Relaxed structures: CsCdF3

The amount of Al in CsCdF3 was varied, by putting it in place of one Cd atom in cells of 35 and 20 atoms. In each cell the atoms and the lattice relaxed.

Al substituting for Cd in CsCdF3 (Pm-3m), 14.3% Al, relaxed in PBEsol (GPAW):
{"group": "R-3", "cell": {"a": 16.608, "c": 7.696}, "sites": [["Al", "3a", 0, 0, 0], ["Cd", "18f", 0.0469, 0.8115, 0.6707], ["Cs", "3b", 0, 0, 0.5], ["Cs", "18f", 0.0478, 0.8085, 0.1675], ["F", "9d", 0, 0.5, 0.5], ["F", "18f", 0.0204, 0.9204, 0.8607], ["F", "18f", 0.0268, 0.4088, 0.8299], ["F", "18f", 0.0693, 0.2096, 0.5019]]}

Al substituting for Cd in CsCdF3 (Pm-3m), 25% Al, relaxed in PBEsol (GPAW):
{"group": "Im-3m", "cell": {"a": 8.875}, "sites": [["Al", "2a", 0, 0, 0], ["Cd", "6b", 0, 0, 0.5], ["Cs", "8c", 0.25, 0.25, 0.25], ["F", "12d", 0, 0.25, 0.5], ["F", "12e", 0, 0, 0.2092]]}
